Orthorhombic BiGaS2Te from first principles

This crystal was derived from SbGaS2Te (Imm2; itself made from Ga2S2Te by substitution) by replacing Sb by Bi.

How was it computed?
The geometry is from r2SCAN (VASP, 450 eV cutoff) under symmetry constraints. Single-point runs followed with the hybrid r2SCAN0 (VASP). Values from PBEsol (GPAW) follow a separate relaxation.

Computing times, on virtual CPUs of a shared server
Method | k-points | One run
r2SCAN (VASP) | 4×4×4 | not given
r2SCAN (GPAW) | 4×4×4 | 14 min on 2 CPUs
PBEsol (GPAW) | 4×4×4 | 3 min on 2 CPUs
SCAN (VASP) | 4×4×4 | not given
r2SCAN0 (VASP) | 2×2×2 | not given
One run is the wall time to compute the 10-atom cell from scratch, at fixed geometry with those k-points, plus any analysis of its bands, orbitals and charges, which differs between methods.

The cell's proportions changed by 64% as it relaxed. A machine-learned potential finds that this structure, once disturbed, distorts and gains at least 51 meV per atom. Spin-orbit coupling is left out of the properties listed below, though the crystal holds Bi and Te. The formation energy's elemental references include the S8 molecule.

Where are the atoms?
data_BiGaS2Te
_symmetry_space_group_name_H-M 'Imm2'
_symmetry_Int_Tables_number 44
_cell_length_a 7.056
_cell_length_b 7.462
_cell_length_c 12.629
_cell_angle_alpha 90
_cell_angle_beta 90
_cell_angle_gamma 90
loop_
_atom_site_label
_atom_site_fract_x
_atom_site_fract_y
_atom_site_fract_z
S1 0 0.2667 0.4023
S2 0.2522 0 0.1046
Ga1 0.2916 0 0.9196
Bi1 0 0.2486 0.1545
Te1 0.5 0 0.4761
Te2 0 0 0.7948

What does the calculation predict?
Property | r2SCAN | r2SCAN0 | PBEsol
Band gap (eV) | 1.20 | 2.50 | 0.70
Formation energy (eV/atom) | −0.356 | n/a | −0.255
Volume per atom (Å³) | 33.25 | n/a | 30.74
Harmonic-mean electron mass (m_e) | 0.785 | n/a | n/a
Harmonic-mean hole mass (m_e) | 1.36 | n/a | n/a

In r2SCAN the gap is indirect; the valence edge is mainly S p and Te p. The machine-learned potential SevenNet-l3i5 has no result, as it relaxes the parent to another structure.